Relaxed structures: Li2P3

Hydrostatic pressure was applied to Li2P3. The atoms and the lattice relaxed at each pressure.

Li2P3 (C2/m), at 1.5 GPa, relaxed in PBE+D3(BJ) (VASP):
{"group": "C2/m", "cell": {"a": 5.776, "b": 15.057, "c": 4.341, "beta": 113.4}, "sites": [["Li", "4f", 0.25, 0.25, 0.5], ["Li", "4g", 0, 0.0819, 0], ["P", "4i", 0.1929, 0.5, 0.5019], ["P", "8j", 0.184, 0.3815, 0.2057]]}

Li2P3 (C2/m), at 3 GPa, relaxed in PBE+D3(BJ) (VASP):
{"group": "C2/m", "cell": {"a": 5.724, "b": 14.97, "c": 4.285, "beta": 113.45}, "sites": [["Li", "4f", 0.25, 0.25, 0.5], ["Li", "4g", 0, 0.0823, 0], ["P", "4i", 0.1947, 0.5, 0.5046], ["P", "8j", 0.1857, 0.381, 0.2066]]}

Li2P3 (C2/m), at 4.5 GPa, relaxed in PBE+D3(BJ) (VASP):
{"group": "C2/m", "cell": {"a": 5.679, "b": 14.893, "c": 4.233, "beta": 113.49}, "sites": [["Li", "4f", 0.25, 0.25, 0.5], ["Li", "4g", 0, 0.0826, 0], ["P", "4i", 0.1962, 0.5, 0.507], ["P", "8j", 0.1871, 0.3806, 0.2074]]}

Li2P3 (C2/m), at 6 GPa, relaxed in PBE+D3(BJ) (VASP):
{"group": "C2/m", "cell": {"a": 5.642, "b": 14.816, "c": 4.187, "beta": 113.58}, "sites": [["Li", "4f", 0.25, 0.25, 0.5], ["Li", "4g", 0, 0.0831, 0], ["P", "4i", 0.1977, 0.5, 0.5094], ["P", "8j", 0.1886, 0.3802, 0.2079]]}
